Relaxed structures: HfZr4Se10

In HfZr4Se10, every Zr atom was replaced by Ti, V or W. Each began in the structure of HfZr4Se10, and the atoms and the lattice relaxed within its symmetry.

HfTi4Se10 (P-3m1), relaxed in r2SCAN+rVV10:
{"group": "P-3m1", "cell": {"a": 3.589, "c": 30.5}, "sites": [["Hf", "1a", 0, 0, 0], ["Se", "2d", "1/3", "2/3", 0.0534], ["Se", "2d", "1/3", "2/3", 0.2523], ["Se", "2d", "1/3", "2/3", 0.4503], ["Se", "2d", "1/3", "2/3", 0.6483], ["Se", "2d", "1/3", "2/3", 0.8464], ["Ti", "2c", 0, 0, 0.203], ["Ti", "2c", 0, 0, 0.401]]}

HfTi4Se10 (P-3m1), relaxed in rVV10:
{"group": "P-3m1", "cell": {"a": 3.627, "c": 30.373}, "sites": [["Hf", "1a", 0, 0, 0], ["Se", "2d", "1/3", "2/3", 0.0547], ["Se", "2d", "1/3", "2/3", 0.2538], ["Se", "2d", "1/3", "2/3", 0.4516], ["Se", "2d", "1/3", "2/3", 0.6492], ["Se", "2d", "1/3", "2/3", 0.8471], ["Ti", "2c", 0, 0, 0.2034], ["Ti", "2c", 0, 0, 0.4012]]}

HfV4Se10 (P-3m1), spin-polarized, relaxed in rVV10:
{"group": "P-3m1", "cell": {"a": 3.544, "c": 30.182}, "sites": [["Hf", "1a", 0, 0, 0], ["Se", "2d", "1/3", "2/3", 0.0563], ["Se", "2d", "1/3", "2/3", 0.255], ["Se", "2d", "1/3", "2/3", 0.4518], ["Se", "2d", "1/3", "2/3", 0.6484], ["Se", "2d", "1/3", "2/3", 0.8452], ["V", "2c", 0, 0, 0.2049], ["V", "2c", 0, 0, 0.4017]]}

HfW4Se10 (P-3m1), unstable to distortion according to a learned potential, relaxed in r2SCAN+rVV10:
{"group": "P-3m1", "cell": {"a": 3.428, "c": 31.618}, "sites": [["Hf", "1a", 0, 0, 0], ["Se", "2d", "1/3", "2/3", 0.0537], ["Se", "2d", "1/3", "2/3", 0.2515], ["Se", "2d", "1/3", "2/3", 0.4513], ["Se", "2d", "1/3", "2/3", 0.6509], ["Se", "2d", "1/3", "2/3", 0.8508], ["W", "2c", 0, 0, 0.2003], ["W", "2c", 0, 0, 0.4002]]}

HfW4Se10 (P-3m1), unstable to distortion according to a learned potential, relaxed in rVV10:
{"group": "P-3m1", "cell": {"a": 3.474, "c": 31.748}, "sites": [["Hf", "1a", 0, 0, 0], ["Se", "2d", "1/3", "2/3", 0.0546], ["Se", "2d", "1/3", "2/3", 0.2529], ["Se", "2d", "1/3", "2/3", 0.4525], ["Se", "2d", "1/3", "2/3", 0.6517], ["Se", "2d", "1/3", "2/3", 0.8513], ["W", "2c", 0, 0, 0.2008], ["W", "2c", 0, 0, 0.4004]]}

HfTi4Se10 (P-3m1), held on the lattice of HfZr4Se10, relaxed in r2SCAN+rVV10 (doubtful: two programs disagree under rVV10):
{"group": "P-3m1", "cell": {"a": 3.782, "c": 30.93}, "sites": [["Hf", "1a", 0, 0, 0], ["Se", "2d", "1/3", "2/3", 0.0502], ["Se", "2d", "1/3", "2/3", 0.25], ["Se", "2d", "1/3", "2/3", 0.4473], ["Se", "2d", "1/3", "2/3", 0.6451], ["Se", "2d", "1/3", "2/3", 0.8424], ["Ti", "2c", 0, 0, 0.2038], ["Ti", "2c", 0, 0, 0.4011]]}

HfTi4Se10 (P-3m1), held on the lattice of HfZr4Se10, relaxed in rVV10 (doubtful: two programs disagree under rVV10):
{"group": "P-3m1", "cell": {"a": 3.818, "c": 30.877}, "sites": [["Hf", "1a", 0, 0, 0], ["Se", "2d", "1/3", "2/3", 0.0514], ["Se", "2d", "1/3", "2/3", 0.2525], ["Se", "2d", "1/3", "2/3", 0.4493], ["Se", "2d", "1/3", "2/3", 0.6452], ["Se", "2d", "1/3", "2/3", 0.8421], ["Ti", "2c", 0, 0, 0.2052], ["Ti", "2c", 0, 0, 0.402]]}
